Relaxed structures: Ti2IrPtCu2Al2

In Ti2IrPtCu2Al2, every Ti atom was replaced by Ni or Hf. Each began in the structure of Ti2IrPtCu2Al2, and the atoms and the lattice relaxed within its symmetry.

Ti2IrPtCu2Al2 (P-4m2), relaxed in PBEsol (Quantum ESPRESSO):
{"group": "P-4m2", "cell": {"a": 4.282, "c": 6.066}, "sites": [["Al", "2g", 0, 0.5, 0.7515], ["Cu", "1b", 0.5, 0.5, 0], ["Cu", "1d", 0, 0, 0.5], ["Ir", "1a", 0, 0, 0], ["Pt", "1c", 0.5, 0.5, 0.5], ["Ti", "2g", 0, 0.5, 0.2455]]}

Ti2IrPtCu2Al2 (P-4m2), relaxed in SG4 (VASP):
{"group": "P-4m2", "cell": {"a": 4.286, "c": 6.068}, "sites": [["Al", "2g", 0, 0.5, 0.7516], ["Cu", "1b", 0.5, 0.5, 0], ["Cu", "1d", 0, 0, 0.5], ["Ir", "1a", 0, 0, 0], ["Pt", "1c", 0.5, 0.5, 0.5], ["Ti", "2g", 0, 0.5, 0.2455]]}

Ti2IrPtCu2Al2 (P-4m2), relaxed in optB88-vdW (SIESTA):
{"group": "P-4m2", "cell": {"a": 4.329, "c": 6.138}, "sites": [["Al", "2g", 0, 0.5, 0.7519], ["Cu", "1b", 0.5, 0.5, 0], ["Cu", "1d", 0, 0, 0.5], ["Ir", "1a", 0, 0, 0], ["Pt", "1c", 0.5, 0.5, 0.5], ["Ti", "2g", 0, 0.5, 0.245]]}

Ni2IrPtCu2Al2 (P-4m2), unstable to distortion according to a learned potential, relaxed in PBEsol (Quantum ESPRESSO):
{"group": "P-4m2", "cell": {"a": 4.262, "c": 5.509}, "sites": [["Al", "2g", 0, 0.5, 0.7506], ["Cu", "1b", 0.5, 0.5, 0], ["Cu", "1d", 0, 0, 0.5], ["Ir", "1a", 0, 0, 0], ["Ni", "2g", 0, 0.5, 0.2462], ["Pt", "1c", 0.5, 0.5, 0.5]]}

Ni2IrPtCu2Al2 (P-4m2), unstable to distortion according to a learned potential, relaxed in SG4 (VASP):
{"group": "P-4m2", "cell": {"a": 4.253, "c": 5.546}, "sites": [["Al", "2g", 0, 0.5, 0.7506], ["Cu", "1b", 0.5, 0.5, 0], ["Cu", "1d", 0, 0, 0.5], ["Ir", "1a", 0, 0, 0], ["Ni", "2g", 0, 0.5, 0.2462], ["Pt", "1c", 0.5, 0.5, 0.5]]}

Hf2IrPtCu2Al2 (P-4m2), relaxed in PBEsol (Quantum ESPRESSO):
{"group": "P-4m2", "cell": {"a": 4.419, "c": 6.236}, "sites": [["Al", "2g", 0, 0.5, 0.7536], ["Cu", "1b", 0.5, 0.5, 0], ["Cu", "1d", 0, 0, 0.5], ["Hf", "2g", 0, 0.5, 0.2482], ["Ir", "1a", 0, 0, 0], ["Pt", "1c", 0.5, 0.5, 0.5]]}

Hf2IrPtCu2Al2 (P-4m2), relaxed in SG4 (VASP):
{"group": "P-4m2", "cell": {"a": 4.42, "c": 6.237}, "sites": [["Al", "2g", 0, 0.5, 0.7537], ["Cu", "1b", 0.5, 0.5, 0], ["Cu", "1d", 0, 0, 0.5], ["Hf", "2g", 0, 0.5, 0.2482], ["Ir", "1a", 0, 0, 0], ["Pt", "1c", 0.5, 0.5, 0.5]]}

Hf2IrPtCu2Al2 (P-4m2), relaxed in optB88-vdW (SIESTA):
{"group": "P-4m2", "cell": {"a": 4.463, "c": 6.314}, "sites": [["Al", "2g", 0, 0.5, 0.7537], ["Cu", "1b", 0.5, 0.5, 0], ["Cu", "1d", 0, 0, 0.5], ["Hf", "2g", 0, 0.5, 0.2477], ["Ir", "1a", 0, 0, 0], ["Pt", "1c", 0.5, 0.5, 0.5]]}

Hf2IrPtCu2Al2 (P-4m2), held on the lattice of Ti2IrPtCu2Al2, relaxed in r2SCAN (VASP):
{"group": "P-4m2", "cell": {"a": 4.306, "c": 6.089}, "sites": [["Al", "2g", 0, 0.5, 0.7534], ["Cu", "1b", 0.5, 0.5, 0], ["Cu", "1d", 0, 0, 0.5], ["Hf", "2g", 0, 0.5, 0.2486], ["Ir", "1a", 0, 0, 0], ["Pt", "1c", 0.5, 0.5, 0.5]]}

Hf2IrPtCu2Al2 (P-4m2), held on the lattice of Ti2IrPtCu2Al2, relaxed in PBEsol (Quantum ESPRESSO):
{"group": "P-4m2", "cell": {"a": 4.282, "c": 6.065}, "sites": [["Al", "2g", 0, 0.5, 0.753], ["Cu", "1b", 0.5, 0.5, 0], ["Cu", "1d", 0, 0, 0.5], ["Hf", "2g", 0, 0.5, 0.2487], ["Ir", "1a", 0, 0, 0], ["Pt", "1c", 0.5, 0.5, 0.5]]}

Hf2IrPtCu2Al2 (P-4m2), held on the lattice of Ti2IrPtCu2Al2, relaxed in SG4 (VASP):
{"group": "P-4m2", "cell": {"a": 4.287, "c": 6.067}, "sites": [["Al", "2g", 0, 0.5, 0.7531], ["Cu", "1b", 0.5, 0.5, 0], ["Cu", "1d", 0, 0, 0.5], ["Hf", "2g", 0, 0.5, 0.2487], ["Ir", "1a", 0, 0, 0], ["Pt", "1c", 0.5, 0.5, 0.5]]}

Hf2IrPtCu2Al2 (P-4m2), held on the lattice of Ti2IrPtCu2Al2, relaxed in optB88-vdW (SIESTA):
{"group": "P-4m2", "cell": {"a": 4.329, "c": 6.137}, "sites": [["Al", "2g", 0, 0.5, 0.7532], ["Cu", "1b", 0.5, 0.5, 0], ["Cu", "1d", 0, 0, 0.5], ["Hf", "2g", 0, 0.5, 0.2484], ["Ir", "1a", 0, 0, 0], ["Pt", "1c", 0.5, 0.5, 0.5]]}
